Relaxed structures: Mn3Co4Ga

In Mn3Co4Ga, a fraction x of the Mn atoms was replaced by V. Every composition used one cell of 16 atoms with 6 of these sites, and the atoms and the lattice relaxed.

Mn3Co4Ga (I4/mmm), spin-polarized, relaxed in r2SCAN (VASP):
{"group": "I4/mmm", "cell": {"a": 4.004, "c": 11.425}, "sites": [["Co", "8g", 0, 0.5, 0.1285], ["Ga", "2b", 0, 0, 0.5], ["Mn", "2a", 0, 0, 0], ["Mn", "4e", 0, 0, 0.2513]]}

Mn2VCo4Ga (Amm2), spin-polarized, relaxed in PBEsol (VASP) (doubtful: it relaxed to a cell whose proportions differ from the given one's by over 8%):
{"group": "Amm2", "cell": {"a": 5.662, "b": 5.681, "c": 11.263}, "sites": [["Co", "8f", 0.2473, 0.249, 0.1273], ["Co", "8f", 0.251, 0.2463, 0.8727], ["Ga", "2a", 0, 0, 0.4999], ["Ga", "2b", 0.5, 0, 0.0022], ["Mn", "2a", 0, 0, 0.2519], ["Mn", "2a", 0, 0, 0.7482], ["Mn", "2b", 0.5, 0, 0.2479], ["Mn", "2b", 0.5, 0, 0.5004], ["V", "2a", 0, 0, 0.9977], ["V", "2b", 0.5, 0, 0.752]]}

MnV2Co4Ga (I4mm), spin-polarized, relaxed in r2SCAN (VASP):
{"group": "I4mm", "cell": {"a": 4.059, "c": 11.46}, "sites": [["Co", "4b", 0, 0.5, 0.1266], ["Co", "4b", 0, 0.5, 0.3741], ["Ga", "2a", 0, 0, 0.4983], ["Mn", "2a", 0, 0, 0.2529], ["V", "2a", 0, 0, 0.002], ["V", "2a", 0, 0, 0.7454]]}

MnV2Co4Ga (started in I4mm), spin-polarized, relaxed in PBEsol (VASP) (doubtful: it relaxed to a cell whose proportions differ from the given one's by over 8%):
{"group": "Fmm2", "cell": {"a": 5.673, "b": 5.675, "c": 11.358}, "sites": [["Co", "8b", 0.25, 0.25, 0.1265], ["Co", "8b", 0.25, 0.25, 0.3731], ["Ga", "4a", 0, 0, 0.5018], ["Mn", "4a", 0, 0, 0.7476], ["V", "4a", 0, 0, 0.2538], ["V", "4a", 0, 0, 0.9976]]}

MnV5Co8Ga2 (Amm2), spin-polarized, relaxed in PBEsol (VASP) (doubtful: it relaxed to a cell whose proportions differ from the given one's by over 8%):
{"group": "Amm2", "cell": {"a": 5.695, "b": 5.679, "c": 11.387}, "sites": [["Co", "8f", 0.2501, 0.2468, 0.6265], ["Co", "8f", 0.2508, 0.2496, 0.3733], ["Ga", "2a", 0, 0, 0.5], ["Ga", "2b", 0.5, 0, 0.0017], ["Mn", "2b", 0.5, 0, 0.2466], ["V", "2a", 0, 0, 0.2541], ["V", "2a", 0, 0, 0.7454], ["V", "2a", 0, 0, 0.9989], ["V", "2b", 0.5, 0, 0.4987], ["V", "2b", 0.5, 0, 0.7554]]}

V3Co4Ga (Fmmm), spin-polarized, relaxed in r2SCAN (VASP):
{"group": "Fmmm", "cell": {"a": 5.745, "b": 5.749, "c": 11.519}, "sites": [["Co", "16j", 0.25, 0.25, 0.126], ["Ga", "4b", 0, 0, 0.5], ["V", "4a", 0, 0, 0], ["V", "8i", 0, 0, 0.2563]]}

V3Co4Ga (Fmmm), spin-polarized, relaxed in PBEsol (VASP) (doubtful: it relaxed to a cell whose proportions differ from the given one's by over 8%):
{"group": "Fmmm", "cell": {"a": 5.683, "b": 5.688, "c": 11.467}, "sites": [["Co", "16j", 0.25, 0.25, 0.1259], ["Ga", "4b", 0, 0, 0.5], ["V", "4a", 0, 0, 0], ["V", "8i", 0, 0, 0.2555]]}
